Relaxed structures: Ba2PtGa

One point defect at a time was put into Ba2PtGa: Ga vacancy; Pt vacancy. The perfect cell has 28 atoms. Its lattice was held, and the atoms relaxed.

Ba2PtGa (R3m), relaxed in PBEsol:
{"group": "R3m", "cell": {"a": 4.48, "c": 25.238}, "sites": [["Ba", "3a", 0, 0, 0.0013], ["Ba", "3a", 0, 0, 0.1645], ["Ga", "3a", 0, 0, 0.7495], ["Pt", "3a", 0, 0, 0.4162]]}

A neutral Ga vacancy in Ba2PtGa (R3m), 28-atom cell, relaxed in r2SCAN:
{"group": "R3", "cell": {"a": 11.95, "c": 26.549}, "sites": [["Ba", "3a", 0, 0, 0.2635], ["Ba", "3a", 0, 0, 0.4296], ["Ba", "9b", 0.0483, 0.8101, 0.9299], ["Ba", "9b", 0.0487, 0.81, 0.0939], ["Ba", "9b", 0.1496, 0.437, 0.4211], ["Ba", "9b", 0.1497, 0.4368, 0.2704], ["Ga", "9b", 0.0449, 0.8157, 0.346], ["Ga", "9b", 0.142, 0.4333, 0.6787], ["Pt", "3a", 0, 0, 0.0117], ["Pt", "9b", 0.0516, 0.7856, 0.679], ["Pt", "9b", 0.1406, 0.4288, 0.0126]]}

A neutral Ga vacancy in Ba2PtGa (R3m), 28-atom cell, relaxed in PBEsol:
{"group": "R3", "cell": {"a": 11.852, "c": 25.238}, "sites": [["Ba", "3a", 0, 0, 0.6904], ["Ba", "3a", 0, 0, 0.8584], ["Ba", "9b", 0.0469, 0.8096, 0.3575], ["Ba", "9b", 0.0484, 0.8085, 0.5243], ["Ba", "9b", 0.1491, 0.4376, 0.6966], ["Ba", "9b", 0.1507, 0.4381, 0.8516], ["Ga", "9b", 0.0463, 0.8147, 0.7741], ["Ga", "9b", 0.1414, 0.4328, 0.1078], ["Pt", "3a", 0, 0, 0.4412], ["Pt", "9b", 0.0516, 0.7904, 0.1076], ["Pt", "9b", 0.1422, 0.4291, 0.4409]]}

A neutral Pt vacancy in Ba2PtGa (R3m), 28-atom cell, relaxed in r2SCAN:
{"group": "R3", "cell": {"a": 11.95, "c": 26.549}, "sites": [["Ba", "3a", 0, 0, 0.6926], ["Ba", "3a", 0, 0, 0.8552], ["Ba", "9b", 0.0454, 0.8076, 0.5193], ["Ba", "9b", 0.0461, 0.808, 0.3622], ["Ba", "9b", 0.1478, 0.4292, 0.8567], ["Ba", "9b", 0.1484, 0.4298, 0.6923], ["Ga", "3a", 0, 0, 0.1081], ["Ga", "9b", 0.0491, 0.8101, 0.7742], ["Ga", "9b", 0.1283, 0.4131, 0.1075], ["Pt", "9b", 0.0475, 0.8103, 0.1079], ["Pt", "9b", 0.1471, 0.4332, 0.4406]]}

A neutral Pt vacancy in Ba2PtGa (R3m), 28-atom cell, relaxed in PBEsol:
{"group": "R3", "cell": {"a": 11.852, "c": 25.238}, "sites": [["Ba", "3a", 0, 0, 0.5483], ["Ba", "3a", 0, 0, 0.714], ["Ba", "9b", 0.0457, 0.8077, 0.3786], ["Ba", "9b", 0.0461, 0.8077, 0.2171], ["Ba", "9b", 0.1469, 0.4292, 0.7152], ["Ba", "9b", 0.1473, 0.4293, 0.5481], ["Ga", "3a", 0, 0, 0.9652], ["Ga", "9b", 0.0491, 0.8102, 0.6314], ["Ga", "9b", 0.1322, 0.4176, 0.9646], ["Pt", "9b", 0.0475, 0.8099, 0.965], ["Pt", "9b", 0.146, 0.4319, 0.2978]]}
